Relaxed structures: HfTi7N8

The amount of O in HfTi7N8 was varied, by putting it in place of one N atom (site 2 of 4) in cells of 32 and 16 atoms. In each cell the atoms and the lattice relaxed.

HfTi7N8 (C2/m), relaxed in PBEsol (VASP):
{"group": "C2/m", "cell": {"a": 19.677, "b": 3.008, "c": 5.203, "beta": 95.12}, "sites": [["Hf", "2d", 0, 0.5, 0.5], ["N", "4i", 0.0644, 0.5, 0.1828], ["N", "4i", 0.0658, 0, 0.6936], ["N", "4i", 0.1884, 0.5, 0.5619], ["N", "4i", 0.1887, 0, 0.0634], ["Ti", "2a", 0, 0, 0], ["Ti", "4i", 0.1268, 0.5, 0.8795], ["Ti", "4i", 0.1278, 0, 0.3717], ["Ti", "4i", 0.2496, 0, 0.751]]}

O substituting for N (site 2 of 4) in HfTi7N8 (C2/m), 6.25% O, relaxed in r2SCAN (VASP):
32
Lattice="-0.4719 -3.032 5.2295 0.4706 -3.0315 -5.2293 9.918 1.518 -0.0189" pbc="T T T"
Ti 5.308 -1.521 -3.941
N 8.951 -1.515 -3.628
Ti 2.873 -3.03 -3.374
N 6.448 -3.03 -2.946
N 3.929 -1.524 -2.296
Ti 7.556 -1.511 -1.956
O 1.431 -3.032 -1.618
Ti 5.061 -3.028 -1.311
Ti 5.063 0.001 -1.312
N 8.733 -3.023 -0.982
N 8.739 -0.005 -0.981
Ti 2.607 -4.618 -0.596
Ti 2.605 -1.442 -0.596
N 6.207 -4.542 -0.345
N 6.207 -1.518 -0.344
Ti 9.852 -1.512 0.039
Ti 9.915 1.517 -0.017
N 3.699 -3.03 0.309
N 3.751 0 0.317
Ti 7.366 -3.029 0.62
Ti 7.357 -0.001 0.613
N 1.179 -4.545 0.956
N 1.182 -1.518 0.958
Ti 4.843 -1.51 1.29
N 8.463 -1.513 1.611
Ti 2.36 -3.034 1.931
N 5.969 -3.032 2.279
Hf 9.663 -3.009 2.582
Hf 9.663 -0.019 2.58
N 3.455 -1.506 2.932
Ti 7.103 -1.518 3.275
N 0.966 -3.031 3.614

O substituting for N (site 2 of 4) in HfTi7N8 (C2/m), 6.25% O, relaxed in PBEsol (VASP):
32
Lattice="-0.4679 -3.009 5.1897 0.4664 -3.0075 -5.1889 9.8422 1.5066 -0.018" pbc="T T T"
Ti 5.269 -1.507 -3.908
N 8.872 -1.502 -3.609
Ti 2.845 -3.007 -3.342
N 6.397 -3.006 -2.923
N 3.9 -1.512 -2.279
Ti 7.499 -1.499 -1.943
O 1.436 -3.008 -1.595
Ti 5.023 -3.005 -1.303
Ti 5.027 0.001 -1.304
N 8.66 -3.001 -0.966
N 8.665 -0.003 -0.966
Ti 2.589 -4.577 -0.595
Ti 2.586 -1.437 -0.596
N 6.157 -4.507 -0.342
N 6.158 -1.505 -0.341
Ti 9.779 -1.5 0.038
Ti 0.001 -0.001 0.003
N 3.674 -3.007 0.31
N 3.718 0 0.316
Ti 7.302 -3.006 0.618
Ti 7.296 0.001 0.612
N 1.176 -4.509 0.943
N 1.179 -1.507 0.944
Ti 4.805 -1.499 1.282
N 8.391 -1.501 1.591
Ti 2.339 -3.01 1.919
N 5.923 -3.008 2.262
Hf 9.59 -2.988 2.565
Hf 9.591 -0.016 2.564
N 3.431 -1.495 2.909
Ti 7.048 -1.506 3.248
N 0.968 -3.008 3.594

O substituting for N (site 2 of 4) in HfTi7N8 (C2/m), 12.5% O, relaxed in r2SCAN (VASP):
16
Lattice="0 3.0304 0 -0.4716 0 5.2341 9.9317 -1.5152 -0.0183" pbc="T T T"
Ti 9.862 1.515 0.046
N 3.746 0 0.305
Ti 7.388 0 0.625
N 1.182 1.515 0.953
Ti 4.838 1.515 1.285
N 8.47 1.515 1.618
Ti 2.407 0 1.853
N 5.978 0 2.287
Hf 9.654 0 2.562
N 3.447 1.515 2.939
Ti 7.114 1.515 3.274
O 0.959 0 3.613
Ti 4.588 0 3.92
N 8.282 0 4.248
Ti 2.183 1.515 4.678
N 5.75 1.515 4.885

O substituting for N (site 2 of 4) in HfTi7N8 (C2/m), 12.5% O, relaxed in PBEsol (VASP):
16
Lattice="0 3.0066 0 -0.4675 0 5.1931 9.8574 -1.5033 -0.0171" pbc="T T T"
Ti 9.793 1.503 0.046
N 3.717 0 0.306
Ti 7.323 0 0.622
N 1.178 1.503 0.938
Ti 4.804 1.503 1.278
N 8.4 1.503 1.596
Ti 2.382 0 1.842
N 5.933 0 2.268
Hf 9.586 0 2.548
N 3.423 1.503 2.914
Ti 7.062 1.503 3.248
O 0.968 0 3.594
Ti 4.557 0 3.888
N 8.213 0 4.225
Ti 2.167 1.503 4.634
N 5.705 1.503 4.848
